Relaxed structures: Pt2Sn5

In Pt2Sn5, every Sn atom was replaced by Ga or Pb. Each began in the structure of Pt2Sn5, and the atoms and the lattice relaxed within its symmetry.

Pt2Sn5 (R-3m), relaxed in r2SCAN (our DFT code):
{"group": "R-3m", "cell": {"a": 4.579, "c": 27.464}, "sites": [["Pt", "6c", 0, 0, 0.102], ["Sn", "3a", 0, 0, 0], ["Sn", "6c", 0, 0, 0.202], ["Sn", "6c", 0, 0, 0.3938]]}

Pt2Sn5 (R-3m), relaxed in PBEsol (our DFT code):
{"group": "R-3m", "cell": {"a": 4.561, "c": 27.301}, "sites": [["Pt", "6c", 0, 0, 0.1017], ["Sn", "3a", 0, 0, 0], ["Sn", "6c", 0, 0, 0.2021], ["Sn", "6c", 0, 0, 0.3935]]}

Pt2Sn5 (R-3m), relaxed in LDA (VASP):
{"group": "R-3m", "cell": {"a": 4.533, "c": 27.144}, "sites": [["Pt", "6c", 0, 0, 0.1017], ["Sn", "3a", 0, 0, 0], ["Sn", "6c", 0, 0, 0.202], ["Sn", "6c", 0, 0, 0.3934]]}

Pt2Sn5 (R-3m), relaxed in r2SCAN+rVV10 (our DFT code):
{"group": "R-3m", "cell": {"a": 4.56, "c": 27.3}, "sites": [["Pt", "6c", 0, 0, 0.1019], ["Sn", "3a", 0, 0, 0], ["Sn", "6c", 0, 0, 0.2021], ["Sn", "6c", 0, 0, 0.3935]]}

Pt2Sn5 (R-3m), relaxed in HSE06 (our DFT code):
{"group": "R-3m", "cell": {"a": 4.583, "c": 27.268}, "sites": [["Pt", "6c", 0, 0, 0.1017], ["Sn", "3a", 0, 0, 0], ["Sn", "6c", 0, 0, 0.202], ["Sn", "6c", 0, 0, 0.3941]]}

Pt2Sn5 (R-3m), relaxed in HISS+SOC (our DFT code):
{"group": "R-3m", "cell": {"a": 4.562, "c": 27.024}, "sites": [["Pt", "6c", 0, 0, 0.1014], ["Sn", "3a", 0, 0, 0], ["Sn", "6c", 0, 0, 0.202], ["Sn", "6c", 0, 0, 0.3944]]}

Pt2Ga5 (R-3m), relaxed in PBEsol (our DFT code):
{"group": "R-3m", "cell": {"a": 4.058, "c": 25.912}, "sites": [["Ga", "3a", 0, 0, 0], ["Ga", "6c", 0, 0, 0.1964], ["Ga", "6c", 0, 0, 0.3908], ["Pt", "6c", 0, 0, 0.0968]]}

Pt2Ga5 (R-3m), relaxed in r2SCAN+rVV10 (our DFT code):
{"group": "R-3m", "cell": {"a": 4.046, "c": 25.944}, "sites": [["Ga", "3a", 0, 0, 0], ["Ga", "6c", 0, 0, 0.1961], ["Ga", "6c", 0, 0, 0.3903], ["Pt", "6c", 0, 0, 0.0968]]}

Pt2Ga5 (R-3m), relaxed in HISS+SOC (our DFT code):
{"group": "R-3m", "cell": {"a": 4.104, "c": 25.625}, "sites": [["Ga", "3a", 0, 0, 0], ["Ga", "6c", 0, 0, 0.1963], ["Ga", "6c", 0, 0, 0.3962], ["Pt", "6c", 0, 0, 0.0963]]}

Pt2Pb5 (R-3m), relaxed in PBEsol (our DFT code):
{"group": "R-3m", "cell": {"a": 4.714, "c": 28.765}, "sites": [["Pb", "3a", 0, 0, 0], ["Pb", "6c", 0, 0, 0.2016], ["Pb", "6c", 0, 0, 0.395], ["Pt", "6c", 0, 0, 0.1017]]}

Pt2Pb5 (R-3m), relaxed in LDA (VASP):
{"group": "R-3m", "cell": {"a": 4.682, "c": 28.48}, "sites": [["Pb", "3a", 0, 0, 0], ["Pb", "6c", 0, 0, 0.2017], ["Pb", "6c", 0, 0, 0.3946], ["Pt", "6c", 0, 0, 0.1018]]}

Pt2Pb5 (R-3m), relaxed in r2SCAN+rVV10 (our DFT code):
{"group": "R-3m", "cell": {"a": 4.724, "c": 28.733}, "sites": [["Pb", "3a", 0, 0, 0], ["Pb", "6c", 0, 0, 0.2018], ["Pb", "6c", 0, 0, 0.3946], ["Pt", "6c", 0, 0, 0.102]]}

Pt2Pb5 (R-3m), relaxed in HSE06 (our DFT code):
{"group": "R-3m", "cell": {"a": 4.748, "c": 28.744}, "sites": [["Pb", "3a", 0, 0, 0], ["Pb", "6c", 0, 0, 0.2017], ["Pb", "6c", 0, 0, 0.395], ["Pt", "6c", 0, 0, 0.102]]}

Pt2Pb5 (R-3m), relaxed in HISS+SOC (our DFT code):
{"group": "R-3m", "cell": {"a": 4.65, "c": 29.625}, "sites": [["Pb", "3a", 0, 0, 0], ["Pb", "6c", 0, 0, 0.2006], ["Pb", "6c", 0, 0, 0.3971], ["Pt", "6c", 0, 0, 0.1036]]}

Pt2Pb5 (R-3m), held on the lattice of Pt2Sn5, relaxed in r2SCAN (our DFT code) (doubtful: two programs disagree under PBEsol):
{"group": "R-3m", "cell": {"a": 4.58, "c": 27.464}, "sites": [["Pb", "3a", 0, 0, 0], ["Pb", "6c", 0, 0, 0.2025], ["Pb", "6c", 0, 0, 0.3916], ["Pt", "6c", 0, 0, 0.1015]]}

Pt2Pb5 (R-3m), held on the lattice of Pt2Sn5, relaxed in PBEsol (our DFT code) (doubtful: two programs disagree under PBEsol):
{"group": "R-3m", "cell": {"a": 4.561, "c": 27.302}, "sites": [["Pb", "3a", 0, 0, 0], ["Pb", "6c", 0, 0, 0.2025], ["Pb", "6c", 0, 0, 0.3916], ["Pt", "6c", 0, 0, 0.1013]]}

Pt2Pb5 (R-3m), held on the lattice of Pt2Sn5, relaxed in r2SCAN+rVV10 (our DFT code):
{"group": "R-3m", "cell": {"a": 4.561, "c": 27.295}, "sites": [["Pb", "3a", 0, 0, 0], ["Pb", "6c", 0, 0, 0.2026], ["Pb", "6c", 0, 0, 0.3913], ["Pt", "6c", 0, 0, 0.1015]]}

Pt2Pb5 (R-3m), held on the lattice of Pt2Sn5, relaxed in HISS+SOC (our DFT code):
{"group": "R-3m", "cell": {"a": 4.563, "c": 27.021}, "sites": [["Pb", "3a", 0, 0, 0], ["Pb", "6c", 0, 0, 0.2025], ["Pb", "6c", 0, 0, 0.3923], ["Pt", "6c", 0, 0, 0.1013]]}
